Relaxed structures: BeZn4S4Te

In BeZn4S4Te, every Zn atom was replaced by Mg, Cu or Hg. Each began in the structure of BeZn4S4Te, and the atoms and the lattice relaxed within its symmetry.

BeZn4S4Te (R3m), relaxed in vdW-DF3-opt2 (Quantum ESPRESSO):
{"group": "R3m", "cell": {"a": 3.841, "c": 47.402}, "sites": [["Be", "3a", 0, 0, 0.0022], ["S", "3a", 0, 0, 0.0803], ["S", "3a", 0, 0, 0.4789], ["S", "3a", 0, 0, 0.6811], ["S", "3a", 0, 0, 0.9582], ["Te", "3a", 0, 0, 0.22], ["Zn", "3a", 0, 0, 0.1294], ["Zn", "3a", 0, 0, 0.2752], ["Zn", "3a", 0, 0, 0.5275], ["Zn", "3a", 0, 0, 0.7305]]}

BeZn4S4Te (R3m), relaxed in PBEsol+U (VASP):
{"group": "R3m", "cell": {"a": 3.798, "c": 46.799}, "sites": [["Be", "3a", 0, 0, 0.0023], ["S", "3a", 0, 0, 0.0804], ["S", "3a", 0, 0, 0.4788], ["S", "3a", 0, 0, 0.6815], ["S", "3a", 0, 0, 0.9578], ["Te", "3a", 0, 0, 0.2198], ["Zn", "3a", 0, 0, 0.1295], ["Zn", "3a", 0, 0, 0.2752], ["Zn", "3a", 0, 0, 0.5273], ["Zn", "3a", 0, 0, 0.7308]]}

BeZn4S4Te (R3m), relaxed in r2SCAN+D4 (our DFT code):
{"group": "R3m", "cell": {"a": 3.831, "c": 47.186}, "sites": [["Be", "3a", 0, 0, 0.998], ["S", "3a", 0, 0, 0.0421], ["S", "3a", 0, 0, 0.3187], ["S", "3a", 0, 0, 0.521], ["S", "3a", 0, 0, 0.9196], ["Te", "3a", 0, 0, 0.7802], ["Zn", "3a", 0, 0, 0.2694], ["Zn", "3a", 0, 0, 0.4724], ["Zn", "3a", 0, 0, 0.7249], ["Zn", "3a", 0, 0, 0.8704]]}

BeZn4S4Te (R3m), relaxed in HSEsol (our DFT code):
{"group": "R3m", "cell": {"a": 3.822, "c": 47.094}, "sites": [["Be", "3a", 0, 0, 0.9979], ["S", "3a", 0, 0, 0.042], ["S", "3a", 0, 0, 0.3189], ["S", "3a", 0, 0, 0.521], ["S", "3a", 0, 0, 0.9197], ["Te", "3a", 0, 0, 0.7801], ["Zn", "3a", 0, 0, 0.2695], ["Zn", "3a", 0, 0, 0.4723], ["Zn", "3a", 0, 0, 0.7248], ["Zn", "3a", 0, 0, 0.8705]]}

BeMg4S4Te (R3m), unstable to distortion according to a learned potential, relaxed in PBEsol (our DFT code):
{"group": "R3m", "cell": {"a": 3.979, "c": 49.621}, "sites": [["Be", "3a", 0, 0, 0.0016], ["Mg", "3a", 0, 0, 0.1286], ["Mg", "3a", 0, 0, 0.277], ["Mg", "3a", 0, 0, 0.5276], ["Mg", "3a", 0, 0, 0.7291], ["S", "3a", 0, 0, 0.0795], ["S", "3a", 0, 0, 0.4786], ["S", "3a", 0, 0, 0.6798], ["S", "3a", 0, 0, 0.96], ["Te", "3a", 0, 0, 0.2215]]}

BeMg4S4Te (R3m), unstable to distortion according to a learned potential, relaxed in r2SCAN+D4 (our DFT code):
{"group": "R3m", "cell": {"a": 3.986, "c": 49.522}, "sites": [["Be", "3a", 0, 0, 0.0014], ["Mg", "3a", 0, 0, 0.1287], ["Mg", "3a", 0, 0, 0.2768], ["Mg", "3a", 0, 0, 0.5277], ["Mg", "3a", 0, 0, 0.7294], ["S", "3a", 0, 0, 0.0796], ["S", "3a", 0, 0, 0.4787], ["S", "3a", 0, 0, 0.6801], ["S", "3a", 0, 0, 0.9596], ["Te", "3a", 0, 0, 0.2213]]}

BeMg4S4Te (R3m), unstable to distortion according to a learned potential, relaxed in HSE06 (our DFT code):
{"group": "R3m", "cell": {"a": 3.996, "c": 49.66}, "sites": [["Be", "3a", 0, 0, 0.0014], ["Mg", "3a", 0, 0, 0.1287], ["Mg", "3a", 0, 0, 0.277], ["Mg", "3a", 0, 0, 0.5277], ["Mg", "3a", 0, 0, 0.7293], ["S", "3a", 0, 0, 0.0796], ["S", "3a", 0, 0, 0.4787], ["S", "3a", 0, 0, 0.68], ["S", "3a", 0, 0, 0.9597], ["Te", "3a", 0, 0, 0.2213]]}

BeMg4S4Te (R3m), unstable to distortion according to a learned potential, relaxed in HSEsol (our DFT code):
{"group": "R3m", "cell": {"a": 3.969, "c": 49.43}, "sites": [["Be", "3a", 0, 0, 0.0016], ["Mg", "3a", 0, 0, 0.1286], ["Mg", "3a", 0, 0, 0.2769], ["Mg", "3a", 0, 0, 0.5277], ["Mg", "3a", 0, 0, 0.7292], ["S", "3a", 0, 0, 0.0795], ["S", "3a", 0, 0, 0.4787], ["S", "3a", 0, 0, 0.6799], ["S", "3a", 0, 0, 0.9598], ["Te", "3a", 0, 0, 0.2214]]}

BeCu4S4Te (R3m), relaxed in r2SCAN (our DFT code):
{"group": "R3m", "cell": {"a": 3.61, "c": 47.687}, "sites": [["Be", "3a", 0, 0, 0.997], ["Cu", "3a", 0, 0, 0.2693], ["Cu", "3a", 0, 0, 0.476], ["Cu", "3a", 0, 0, 0.7235], ["Cu", "3a", 0, 0, 0.8722], ["S", "3a", 0, 0, 0.0414], ["S", "3a", 0, 0, 0.3174], ["S", "3a", 0, 0, 0.5219], ["S", "3a", 0, 0, 0.9191], ["Te", "3a", 0, 0, 0.7788]]}

BeCu4S4Te (R3m), relaxed in PBEsol (our DFT code):
{"group": "R3m", "cell": {"a": 3.571, "c": 47.431}, "sites": [["Be", "3a", 0, 0, 0.0031], ["Cu", "3a", 0, 0, 0.1276], ["Cu", "3a", 0, 0, 0.2762], ["Cu", "3a", 0, 0, 0.5239], ["Cu", "3a", 0, 0, 0.7305], ["S", "3a", 0, 0, 0.0809], ["S", "3a", 0, 0, 0.4781], ["S", "3a", 0, 0, 0.6826], ["S", "3a", 0, 0, 0.9588], ["Te", "3a", 0, 0, 0.2216]]}

BeCu4S4Te (R3m), relaxed in r2SCAN+D4 (our DFT code):
{"group": "R3m", "cell": {"a": 3.592, "c": 47.537}, "sites": [["Be", "3a", 0, 0, 0.997], ["Cu", "3a", 0, 0, 0.2694], ["Cu", "3a", 0, 0, 0.476], ["Cu", "3a", 0, 0, 0.7237], ["Cu", "3a", 0, 0, 0.8723], ["S", "3a", 0, 0, 0.0413], ["S", "3a", 0, 0, 0.3175], ["S", "3a", 0, 0, 0.5219], ["S", "3a", 0, 0, 0.9191], ["Te", "3a", 0, 0, 0.7787]]}

BeCu4S4Te (R3m), relaxed in HSE06 (our DFT code):
{"group": "R3m", "cell": {"a": 3.565, "c": 49.021}, "sites": [["Be", "3a", 0, 0, 0.9971], ["Cu", "3a", 0, 0, 0.2705], ["Cu", "3a", 0, 0, 0.4765], ["Cu", "3a", 0, 0, 0.7233], ["Cu", "3a", 0, 0, 0.8729], ["S", "3a", 0, 0, 0.0404], ["S", "3a", 0, 0, 0.318], ["S", "3a", 0, 0, 0.5213], ["S", "3a", 0, 0, 0.919], ["Te", "3a", 0, 0, 0.7776]]}

BeCu4S4Te (R3m), relaxed in HSEsol (our DFT code):
{"group": "R3m", "cell": {"a": 3.535, "c": 48.243}, "sites": [["Be", "3a", 0, 0, 0.003], ["Cu", "3a", 0, 0, 0.1272], ["Cu", "3a", 0, 0, 0.2763], ["Cu", "3a", 0, 0, 0.5236], ["Cu", "3a", 0, 0, 0.7298], ["S", "3a", 0, 0, 0.081], ["S", "3a", 0, 0, 0.4785], ["S", "3a", 0, 0, 0.6823], ["S", "3a", 0, 0, 0.9594], ["Te", "3a", 0, 0, 0.2223]]}

BeHg4S4Te (R3m), unstable to distortion according to a learned potential, relaxed in PBEsol (our DFT code):
{"group": "R3m", "cell": {"a": 4.079, "c": 51.329}, "sites": [["Be", "3a", 0, 0, 0.0014], ["Hg", "3a", 0, 0, 0.128], ["Hg", "3a", 0, 0, 0.2766], ["Hg", "3a", 0, 0, 0.5281], ["Hg", "3a", 0, 0, 0.7271], ["S", "3a", 0, 0, 0.0795], ["S", "3a", 0, 0, 0.4803], ["S", "3a", 0, 0, 0.678], ["S", "3a", 0, 0, 0.9616], ["Te", "3a", 0, 0, 0.2228]]}

BeHg4S4Te (R3m), unstable to distortion according to a learned potential, relaxed in vdW-DF3-opt2 (Quantum ESPRESSO):
{"group": "R3m", "cell": {"a": 4.106, "c": 52.277}, "sites": [["Be", "3a", 0, 0, 0.9987], ["Hg", "3a", 0, 0, 0.2734], ["Hg", "3a", 0, 0, 0.4722], ["Hg", "3a", 0, 0, 0.7233], ["Hg", "3a", 0, 0, 0.8724], ["S", "3a", 0, 0, 0.0378], ["S", "3a", 0, 0, 0.322], ["S", "3a", 0, 0, 0.5196], ["S", "3a", 0, 0, 0.9205], ["Te", "3a", 0, 0, 0.7768]]}

BeHg4S4Te (R3m), unstable to distortion according to a learned potential, relaxed in PBEsol+U (VASP):
{"group": "R3m", "cell": {"a": 4.086, "c": 51.4}, "sites": [["Be", "3a", 0, 0, 0.9986], ["Hg", "3a", 0, 0, 0.273], ["Hg", "3a", 0, 0, 0.4718], ["Hg", "3a", 0, 0, 0.7234], ["Hg", "3a", 0, 0, 0.872], ["S", "3a", 0, 0, 0.0384], ["S", "3a", 0, 0, 0.322], ["S", "3a", 0, 0, 0.5197], ["S", "3a", 0, 0, 0.9206], ["Te", "3a", 0, 0, 0.7772]]}

BeHg4S4Te (R3m), unstable to distortion according to a learned potential, relaxed in r2SCAN+D4 (our DFT code):
{"group": "R3m", "cell": {"a": 4.089, "c": 51.789}, "sites": [["Be", "3a", 0, 0, 0.0011], ["Hg", "3a", 0, 0, 0.1279], ["Hg", "3a", 0, 0, 0.2763], ["Hg", "3a", 0, 0, 0.5281], ["Hg", "3a", 0, 0, 0.7269], ["S", "3a", 0, 0, 0.0797], ["S", "3a", 0, 0, 0.4805], ["S", "3a", 0, 0, 0.6782], ["S", "3a", 0, 0, 0.9618], ["Te", "3a", 0, 0, 0.2229]]}

BeHg4S4Te (R3m), unstable to distortion according to a learned potential, relaxed in HSE06 (our DFT code):
{"group": "R3m", "cell": {"a": 4.121, "c": 51.536}, "sites": [["Be", "3a", 0, 0, 0.0009], ["Hg", "3a", 0, 0, 0.1283], ["Hg", "3a", 0, 0, 0.2764], ["Hg", "3a", 0, 0, 0.5284], ["Hg", "3a", 0, 0, 0.7273], ["S", "3a", 0, 0, 0.0795], ["S", "3a", 0, 0, 0.4804], ["S", "3a", 0, 0, 0.6782], ["S", "3a", 0, 0, 0.9613], ["Te", "3a", 0, 0, 0.2225]]}

BeHg4S4Te (R3m), unstable to distortion according to a learned potential, relaxed in HSEsol (our DFT code):
{"group": "R3m", "cell": {"a": 4.072, "c": 51.004}, "sites": [["Be", "3a", 0, 0, 0.9988], ["Hg", "3a", 0, 0, 0.2727], ["Hg", "3a", 0, 0, 0.4717], ["Hg", "3a", 0, 0, 0.7236], ["Hg", "3a", 0, 0, 0.8717], ["S", "3a", 0, 0, 0.0388], ["S", "3a", 0, 0, 0.3218], ["S", "3a", 0, 0, 0.5197], ["S", "3a", 0, 0, 0.9205], ["Te", "3a", 0, 0, 0.7774]]}
